Orthorhombic BaSr3H4As4 from first principles

This crystal was modelled from SrHN (Cmcm) by replacing 25% of the Sr by Ba in an ordered pattern, then replacing N by As.

Method
r2SCAN: meta-GGA DFT (our DFT code), gave the structure
HSE06: hybrid DFT (our DFT code), relaxed for itself
PBEsol: plane-wave DFT (our DFT code), relaxed for itself

Computing times, on virtual CPUs of a shared AMD EPYC server
Method | k-points | One run
r2SCAN (our DFT code) | 5×5×5 | 2.1 min on 1 CPU
PBEsol (our DFT code) | 5×5×5 | 68 s on 1 CPU
MS-PBEl (VASP) | 5×5×5 | not given
SCAN (VASP) | 5×5×5 | not given
DD-r2SCANH+SOC (our DFT code) | 3×3×3 | 2.5 min on 6 CPUs
HSE06 (our DFT code) | 3×3×3 | 54 s on 2 CPUs
One run is the wall time to compute the 12-atom cell from scratch, at fixed geometry with those k-points, plus any analysis of its bands, orbitals and charges, which differs between methods. One run of DD-r2SCANH+SOC (our DFT code) leaves out the run for its permittivity. Semilocal runs correct the energies, forces and stresses of HSE06 (our DFT code) for a coarse k-mesh, and a single run's time leaves them out.

An atom moved by 0.9 Å as the cell relaxed, so its bonds may not be those that it was built with. A machine-learned potential finds that this structure, once disturbed, distorts and gains at least 55 meV per atom. The HSE06 k-mesh is coarse, which can put its gap about 0.05 eV off.

Structure
Orthorhombic, Imm2 (No. 44), with a = 6.447 Å, b = 13.045 Å, c = 7.052 Å
H 2a (0, 0, 0.560), 2b (1/2, 0, 0.098), 4d (0, 0.1843, 0.402)
As 2a (0, 0, 0.773), 2b (1/2, 0, 0.313), 4d (0, 0.2591, 0.234)
Ba 2a (0, 0, 0.203)
Sr 2b (0, 1/2, 0.236), 4d (0, 0.2479, 0.772)

Stability
At 0 K, r2SCAN finds it unstable, with imaginary vibration at the zone centre (down to 364i cm⁻¹).

Properties
Band gap (eV): r2SCAN gives 1.26, HSE06 gives 1.71, PBEsol gives 0.80
Formation energy (eV/atom): r2SCAN gives −0.807, HSE06 gives −0.743, PBEsol gives −0.652
Volume per atom (Å³): r2SCAN gives 24.71, HSE06 gives 24.82, PBEsol gives 23.65
Harmonic-mean electron mass (m_e): r2SCAN gives 0.547, HSE06 gives 0.553, PBEsol gives 0.558

In r2SCAN the gap is indirect; the valence edge is mainly As p; the conduction edge is mainly Sr d and As p. r2SCAN+D4 in our DFT code has no result, as its dispersion term jumps near this geometry.